Trigonal Ba3SiS4O from first principles

Ba3SiS4O was derived from Ba3GeO5 (P-43m) by replacing 80% of the O by S in an ordered pattern, then replacing Ge by Si.

The geometry is from HSE06 (our DFT code, 420 eV cutoff) under symmetry constraints. Values from r2SCAN (our DFT code) and the machine-learned potential MACE-MPA-0 follow a separate relaxation.

Computing times, on virtual CPUs of a shared AMD EPYC server
Method | k-points | One run
HSE06 (our DFT code) | 4×4×4 | 82 s on 2 CPUs
r2SCAN (our DFT code) | 4×4×4 | 44 s on 1 CPU
SCAN (GPAW) | 4×4×4 | not given
TASK (VASP) | 4×4×4 | not given
MN12-SX (VASP) | 3×3×3 | not given
MACE-MPA-0 | n/a | under 1 s on 1 CPU
One run is the wall time to compute the 9-atom cell from scratch, at fixed geometry with those k-points, plus any analysis of its bands, orbitals and charges, which differs between methods.

The formation energy's elemental references include the S8 molecule.

The crystal is trigonal (R3m). Its primitive cell in JSON:
{"lattice_angstrom": [[6.3266, 0.2063, 0.2063], [0.2063, 6.3266, -0.2063], [0.2063, -0.2063, 6.3266]], "species": ["S", "S", "S", "S", "O", "Si", "Ba", "Ba", "Ba"], "fractional": [[0.4985, 0.5015, 0.5015], [0.2076, 0.169, 0.169], [0.831, 0.7924, 0.169], [0.831, 0.169, 0.7924], [0.1836, 0.8164, 0.8164], [0.0254, 0.9746, 0.9746], [0.9984, 0.5378, 0.5378], [0.4622, 0.0016, 0.5378], [0.4622, 0.5378, 0.0016]]}

At 0 K, HSE06 finds no imaginary vibration at the zone centre, though MACE-MPA-0 finds it unstable, with imaginary vibration in a supercell of 72 atoms (down to 45i cm⁻¹).

Property | HSE06 | r2SCAN | MACE-MPA-0
Band gap (eV) | 3.92 | 3.31 | n/a
Formation energy (eV/atom) | −2.075 | −2.186 | −1.905
Volume per atom (Å³) | 28.05 | 28.07 | 28.45
Bulk modulus (GPa) | n/a | n/a | 43
Harmonic-mean electron mass (m_e) | n/a | 0.728 | n/a
Shear modulus (GPa) | n/a | n/a | 12

In HSE06 the gap is direct.